SnGeSi4 (P3m1)

The starting structure is that of Si (Fd-3m), with 1/6 of the Si replaced by Ge and 1/6 of the Si replaced by Sn in one ordered arrangement.

We optimised the atoms and lattice with plane-wave r2SCAN in our DFT code, keeping the symmetry. We then ran the hybrid HSE03 (VASP) on the result. For comparison we relaxed it with the machine-learned potential PET-MAD-S 1.6.

Computing times, on virtual CPUs of a shared Intel Xeon (Granite Rapids) server
Method | k-points | One run
r2SCAN (our DFT code) | 7×7×3 | 42 s on 1 CPU
r2SCAN (GPAW) | 7×7×3 | not given
LAK (VASP) | 7×7×3 | not given
HSE03 (VASP) | 4×4×2 | not given
PET-MAD-S 1.6 | n/a | under 1 s on 1 CPU
One run is the wall time to compute the 6-atom cell from scratch, at fixed geometry with those k-points, plus any analysis of its bands, orbitals and charges, which differs between methods.

The HSE03 k-mesh misses a band edge, which was reached by a step of 0.11 eV along the r2SCAN bands. The hardness isn't simulated, but is estimated as 0.151 times the shear modulus, by Teter's empirical rule. In tests on known covalent crystals, that was typically within 20% of the measured hardness, and at times 50% off. It leaves out the hardening of real samples by alloying, dopants and other defects.

Trigonal, P3m1 (No. 156), with a = 4.004 Å, c = 9.850 Å
Si 1a (0, 0, 0.244), 1b (1/3, 2/3, 0.170), 1a (0, 0, 0.482), 1c (2/3, 1/3, 0.846)
Ge 1b (1/3, 2/3, 0.925)
Sn 1c (2/3, 1/3, 0.583)

Property | r2SCAN | HSE03 | PET-MAD-S 1.6
Band gap (eV) | 0.35 | 0.57 | n/a
Formation energy (eV/atom) | 0.109 | n/a | 0.103
Volume per atom (Å³) | 22.80 | n/a | 22.83
Bulk modulus (GPa) | 79 | n/a | 73
Vickers hardness estimate (GPa) | 8.4 | n/a | 6.3

In r2SCAN the gap is indirect; the valence edge is mainly Si p and Sn p. PBEsol in the program VASP disagrees on the band gap, giving 0.06 eV.

At 0 K, r2SCAN finds no imaginary vibration at the zone centre. In r2SCAN it is unstable against its elements.